Relaxed structures: Pt2CuAl3

In Pt2CuAl3, one Al atom in 12 (next to 4 Pt) was replaced by Ga or Ge. All runs used one cell of 24 atoms, in which the atoms and the lattice relaxed.

Pt2CuAl3 (P-4m2), relaxed in HISS:
{"group": "P-4m2", "cell": {"a": 4.155, "c": 11.672}, "sites": [["Al", "2g", 0, 0.5, 0.1199], ["Al", "2g", 0, 0.5, 0.3753], ["Al", "2g", 0, 0.5, 0.629], ["Cu", "2g", 0, 0.5, 0.8747], ["Pt", "1b", 0.5, 0.5, 0], ["Pt", "1c", 0.5, 0.5, 0.5], ["Pt", "2e", 0, 0, 0.2526]]}

Pt2CuAl3 (P-4m2), relaxed in HSE06:
{"group": "P-4m2", "cell": {"a": 4.162, "c": 11.686}, "sites": [["Al", "2g", 0, 0.5, 0.1198], ["Al", "2g", 0, 0.5, 0.3752], ["Al", "2g", 0, 0.5, 0.6292], ["Cu", "2g", 0, 0.5, 0.8749], ["Pt", "1b", 0.5, 0.5, 0], ["Pt", "1c", 0.5, 0.5, 0.5], ["Pt", "2e", 0, 0, 0.2523]]}

Ga substituting for Al (next to 4 Pt) in Pt2CuAl3 (P-4m2), 1 in 12, relaxed in r2SCAN:
24
Lattice="4.1559 4.1574 0 4.1559 -4.1574 0 -4.1559 0 -11.6508" pbc="T T T"
Al 0 -2.079 -10.257
Al 0 2.079 -10.257
Cu -2.078 0 -10.209
Cu 2.078 0 -10.199
Pt -0.001 0 -8.733
Pt 4.157 0 -8.733
Al 0 -2.079 -7.29
Al -2.078 0 -7.345
Al 2.078 0 -7.335
Al 0 2.079 -7.29
Pt 2.078 -2.067 -5.835
Pt 2.078 2.067 -5.835
Al 2.078 0 -4.366
Ga 6.234 0 -4.363
Al 4.156 -2.079 -4.306
Al 4.156 2.079 -4.306
Pt 0.019 0 -2.908
Pt 4.137 0 -2.908
Cu 4.156 -2.079 -1.446
Al 2.078 0 -1.398
Al 6.234 0 -1.392
Cu 4.156 2.079 -1.446
Pt 6.234 -2.077 0
Pt 6.234 2.077 0

Ga substituting for Al (next to 4 Pt) in Pt2CuAl3 (P-4m2), 1 in 12, relaxed in PBEsol:
24
Lattice="4.1493 4.1501 0 4.1493 -4.1501 0 -4.1493 0 -11.6116" pbc="T T T"
Al 0 -2.075 -10.229
Cu -2.075 0 -10.176
Cu 2.075 0 -10.167
Al 0 2.075 -10.229
Pt -0.002 0 -8.71
Pt 4.151 0 -8.71
Al 0 -2.075 -7.266
Al -2.075 0 -7.326
Al 2.075 0 -7.319
Al 0 2.075 -7.266
Pt 2.075 -2.064 -5.814
Pt 2.075 2.064 -5.814
Al 2.075 0 -4.35
Al 4.149 -2.075 -4.285
Ga 6.224 0 -4.346
Al 4.149 2.075 -4.285
Pt 0.018 0 -2.893
Pt 4.131 0 -2.893
Cu 4.149 -2.075 -1.439
Al 2.075 0 -1.386
Al 6.224 0 -1.384
Cu 4.149 2.075 -1.439
Pt 6.224 -2.073 0
Pt 6.224 2.073 0

Ga substituting for Al (next to 4 Pt) in Pt2CuAl3 (P-4m2), 1 in 12, relaxed in HISS:
24
Lattice="4.1565 4.1608 0 4.1565 -4.1608 0 -4.1565 0 -11.6604" pbc="T T T"
Al 0 -2.08 -10.264
Al 0 2.08 -10.264
Cu -2.078 0 -10.208
Cu 2.078 0 -10.196
Pt -0.003 0 -8.715
Pt 4.159 0 -8.715
Al 0 -2.08 -7.288
Al -2.078 0 -7.335
Al 2.078 0 -7.328
Al 0 2.08 -7.288
Pt 2.078 -2.068 -5.839
Pt 2.078 2.068 -5.839
Al 2.078 0 -4.378
Ga 6.235 0 -4.377
Al 4.157 -2.08 -4.32
Al 4.157 2.08 -4.32
Pt 0.018 0 -2.936
Pt 4.138 0 -2.936
Cu 4.157 -2.08 -1.459
Cu 4.157 2.08 -1.459
Al 2.078 0 -1.404
Al 6.235 0 -1.394
Pt 6.235 -2.078 0
Pt 6.235 2.078 0

Ga substituting for Al (next to 4 Pt) in Pt2CuAl3 (P-4m2), 1 in 12, relaxed in HSE06:
24
Lattice="4.1651 4.1684 0 4.1651 -4.1684 0 -4.1651 0 -11.6759" pbc="T T T"
Al 0 -2.084 -10.278
Al 0 2.084 -10.278
Cu -2.083 0 -10.223
Cu 2.083 0 -10.211
Pt -0.003 0 -8.73
Pt 4.168 0 -8.73
Al 0 -2.084 -7.3
Al -2.083 0 -7.35
Al 2.083 0 -7.344
Al 0 2.084 -7.3
Pt 2.083 -2.07 -5.849
Pt 2.083 2.07 -5.849
Al 2.083 0 -4.383
Ga 6.248 0 -4.381
Al 4.165 -2.084 -4.323
Al 4.165 2.084 -4.323
Pt 0.021 0 -2.935
Pt 4.144 0 -2.935
Cu 4.165 -2.084 -1.458
Cu 4.165 2.084 -1.458
Al 2.083 0 -1.402
Al 6.248 0 -1.395
Pt 6.248 -2.082 0
Pt 6.248 2.082 0

Ge substituting for Al (next to 4 Pt) in Pt2CuAl3 (P-4m2), 1 in 12, relaxed in r2SCAN:
24
Lattice="4.1463 4.164 0 4.1463 -4.164 0 -4.1463 0 -11.6617" pbc="T T T"
Pt -2.073 -2.08 -11.66
Pt -2.073 2.08 -11.66
Al 0 -2.082 -10.268
Al 0 2.082 -10.268
Cu -2.073 0 -10.228
Cu 2.073 0 -10.209
Pt -0.001 0 -8.741
Pt 4.147 0 -8.741
Al -2.073 0 -7.364
Al 0 -2.082 -7.304
Al 2.073 0 -7.317
Al 0 2.082 -7.304
Pt 2.073 -2.084 -5.829
Pt 2.073 2.084 -5.829
Al 2.073 0 -4.375
Ge 6.219 0 -4.375
Al 4.146 -2.082 -4.304
Al 4.146 2.082 -4.304
Pt 0.006 0 -2.921
Pt 4.141 0 -2.921
Cu 4.146 -2.082 -1.452
Cu 4.146 2.082 -1.452
Al 2.073 0 -1.411
Al 6.219 0 -1.367

Ge substituting for Al (next to 4 Pt) in Pt2CuAl3 (P-4m2), 1 in 12, relaxed in PBEsol:
24
Lattice="4.1399 4.1562 0 4.1399 -4.1562 0 -4.1399 0 -11.625" pbc="T T T"
Pt -2.07 -2.075 -11.624
Pt -2.07 2.075 -11.624
Al 0 -2.078 -10.241
Cu -2.07 0 -10.196
Cu 2.07 0 -10.181
Al 0 2.078 -10.241
Pt 0.001 0 -8.72
Pt 4.139 0 -8.72
Al 0 -2.078 -7.281
Al -2.07 0 -7.348
Al 2.07 0 -7.303
Al 0 2.078 -7.281
Pt 2.07 -2.082 -5.81
Pt 2.07 2.082 -5.81
Al 2.07 0 -4.36
Ge 6.21 0 -4.358
Al 4.14 -2.078 -4.284
Al 4.14 2.078 -4.284
Pt 0.004 0 -2.906
Pt 4.136 0 -2.906
Cu 4.14 -2.078 -1.445
Al 2.07 0 -1.399
Al 6.21 0 -1.358
Cu 4.14 2.078 -1.445

Ge substituting for Al (next to 4 Pt) in Pt2CuAl3 (P-4m2), 1 in 12, relaxed in HISS:
24
Lattice="4.1443 4.1693 0 4.1443 -4.1693 0 -4.1443 0 -11.6611" pbc="T T T"
Pt -2.072 -2.084 -11.659
Pt -2.072 2.084 -11.659
Al 0 -2.085 -10.265
Al 0 2.085 -10.265
Cu -2.072 0 -10.223
Cu 2.072 0 -10.196
Pt -0.006 0 -8.714
Pt 4.15 0 -8.714
Al 0 -2.085 -7.296
Al -2.072 0 -7.34
Al 2.072 0 -7.299
Al 0 2.085 -7.296
Pt 2.072 -2.09 -5.823
Pt 2.072 2.09 -5.823
Al 2.072 0 -4.381
Ge 6.217 0 -4.389
Al 4.144 -2.085 -4.314
Al 4.144 2.085 -4.314
Pt -0.002 0 -2.951
Pt 4.146 0 -2.951
Cu 4.144 -2.085 -1.467
Cu 4.144 2.085 -1.467
Al 2.072 0 -1.423
Al 6.217 0 -1.368

Ge substituting for Al (next to 4 Pt) in Pt2CuAl3 (P-4m2), 1 in 12, relaxed in HSE06:
24
Lattice="4.1538 4.1764 0 4.1538 -4.1764 0 -4.1538 0 -11.6788" pbc="T T T"
Pt -2.077 -2.087 -11.677
Pt -2.077 2.087 -11.677
Al 0 -2.088 -10.281
Al 0 2.088 -10.281
Cu -2.077 0 -10.238
Cu 2.077 0 -10.214
Pt -0.004 0 -8.731
Pt 4.158 0 -8.731
Al -2.077 0 -7.358
Al 0 -2.088 -7.309
Al 2.077 0 -7.317
Al 0 2.088 -7.309
Pt 2.077 -2.091 -5.835
Pt 2.077 2.091 -5.835
Al 2.077 0 -4.387
Ge 6.231 0 -4.391
Al 4.154 -2.088 -4.318
Al 4.154 2.088 -4.318
Pt 0.002 0 -2.949
Pt 4.151 0 -2.949
Cu 4.154 -2.088 -1.466
Cu 4.154 2.088 -1.466
Al 2.077 0 -1.419
Al 6.231 0 -1.369
